Relaxed structures: CuSc2AlO5

In CuSc2AlO5, every Cu atom was replaced by Ag or In. Each began in the structure of CuSc2AlO5, and the atoms and the lattice relaxed within its symmetry.

CuSc2AlO5 (P3m1), unstable to distortion according to a learned potential, relaxed in r2SCAN+rVV10 (VASP):
{"group": "P3m1", "cell": {"a": 3.105, "c": 12.291}, "sites": [["Al", "1a", 0, 0, 0.1051], ["Cu", "1c", "2/3", "1/3", 0.8632], ["O", "1a", 0, 0, 0.3907], ["O", "1a", 0, 0, 0.7805], ["O", "1b", "1/3", "2/3", 0.0542], ["O", "1c", "2/3", "1/3", 0.2075], ["O", "1c", "2/3", "1/3", 0.5994], ["Sc", "1b", "1/3", "2/3", 0.3294], ["Sc", "1b", "1/3", "2/3", 0.67]]}

CuSc2AlO5 (P3m1), unstable to distortion according to a learned potential, relaxed in LDA+U (GPAW):
{"group": "P3m1", "cell": {"a": 3.075, "c": 11.786}, "sites": [["Al", "1a", 0, 0, 0.0998], ["Cu", "1c", "2/3", "1/3", 0.8697], ["O", "1a", 0, 0, 0.3902], ["O", "1a", 0, 0, 0.7858], ["O", "1b", "1/3", "2/3", 0.0447], ["O", "1c", "2/3", "1/3", 0.2041], ["O", "1c", "2/3", "1/3", 0.6013], ["Sc", "1b", "1/3", "2/3", 0.3299], ["Sc", "1b", "1/3", "2/3", 0.6745]]}

AgSc2AlO5 (P3m1), unstable to distortion according to a learned potential, relaxed in rev-vdW-DF2 (VASP):
{"group": "P3m1", "cell": {"a": 3.117, "c": 12.965}, "sites": [["Ag", "1c", "2/3", "1/3", 0.8747], ["Al", "1a", 0, 0, 0.1197], ["O", "1a", 0, 0, 0.3897], ["O", "1a", 0, 0, 0.7549], ["O", "1b", "1/3", "2/3", 0.0693], ["O", "1c", "2/3", "1/3", 0.216], ["O", "1c", "2/3", "1/3", 0.5867], ["Sc", "1b", "1/3", "2/3", 0.3334], ["Sc", "1b", "1/3", "2/3", 0.6556]]}

AgSc2AlO5 (P3m1), unstable to distortion according to a learned potential, relaxed in LDA+U (GPAW):
{"group": "P3m1", "cell": {"a": 3.067, "c": 12.583}, "sites": [["Ag", "1c", "2/3", "1/3", 0.8764], ["Al", "1a", 0, 0, 0.1182], ["O", "1a", 0, 0, 0.3904], ["O", "1a", 0, 0, 0.7564], ["O", "1b", "1/3", "2/3", 0.0661], ["O", "1c", "2/3", "1/3", 0.2155], ["O", "1c", "2/3", "1/3", 0.5865], ["Sc", "1b", "1/3", "2/3", 0.3342], ["Sc", "1b", "1/3", "2/3", 0.6562]]}

InSc2AlO5 (P3m1), unstable to distortion according to a learned potential, relaxed in rev-vdW-DF2 (VASP):
{"group": "P3m1", "cell": {"a": 3.123, "c": 14.079}, "sites": [["Al", "1a", 0, 0, 0.1366], ["In", "1c", "2/3", "1/3", 0.8576], ["O", "1a", 0, 0, 0.3883], ["O", "1a", 0, 0, 0.7397], ["O", "1b", "1/3", "2/3", 0.0928], ["O", "1c", "2/3", "1/3", 0.2288], ["O", "1c", "2/3", "1/3", 0.582], ["Sc", "1b", "1/3", "2/3", 0.3332], ["Sc", "1b", "1/3", "2/3", 0.6411]]}

InSc2AlO5 (P3m1), unstable to distortion according to a learned potential, relaxed in LDA+U (GPAW):
{"group": "P3m1", "cell": {"a": 3.068, "c": 13.81}, "sites": [["Al", "1a", 0, 0, 0.1367], ["In", "1c", "2/3", "1/3", 0.8573], ["O", "1a", 0, 0, 0.3887], ["O", "1a", 0, 0, 0.7395], ["O", "1b", "1/3", "2/3", 0.0921], ["O", "1c", "2/3", "1/3", 0.2294], ["O", "1c", "2/3", "1/3", 0.5817], ["Sc", "1b", "1/3", "2/3", 0.3334], ["Sc", "1b", "1/3", "2/3", 0.641]]}
